Relaxed structures: Cu2O

The amount of N in strained Cu2O was varied, by putting it in place of one O atom in cells of 24 and 12 atoms. In each cell the atoms and the lattice normal to the strained plane relaxed.

N substituting for O in Cu2O (Cmme), under +2.4% of biaxial strain in the (110) plane, 12.5% N, relaxed in PBE (VASP) (doubtful):
{"group": "Fmm2", "cell": {"a": 11.595, "b": 12.479, "c": 8.824}, "sites": [["Cu", "8c", 0, 0.1223, 0.3762], ["Cu", "8c", 0, 0.1252, 0.8758], ["Cu", "8d", 0.1214, 0, 0.6208], ["Cu", "8d", 0.1263, 0, 0.1249], ["Cu", "16e", 0.1249, 0.2494, 0.6257], ["Cu", "16e", 0.249, 0.1241, 0.3759], ["N", "4a", 0, 0, 0.4895], ["O", "4a", 0, 0, 0.9932], ["O", "8b", 0.25, 0.25, 0.4925], ["O", "8c", 0, 0.2494, 0.2592], ["O", "8d", 0.2475, 0, 0.7561]]}

N substituting for O in Cu2O (Cmme), under +2.4% of biaxial strain in the (110) plane, 25% N, relaxed in PBE (VASP) (doubtful):
12
Lattice="0 0 -5.7616 -4.412 -3.1197 2.8808 -4.412 3.1197 2.8808" pbc="T T T"
N -2.131 0 -2.881
Cu -3.29 0 -1.462
Cu -5.532 -1.587 0
O -4.492 0 0
O -0.065 0 0
Cu -5.532 1.587 0
Cu -7.716 0 1.442
Cu -3.29 0 1.462
Cu -5.526 -1.571 2.881
O -6.538 0 2.881
Cu -5.526 1.571 2.881
Cu -7.716 0 4.319
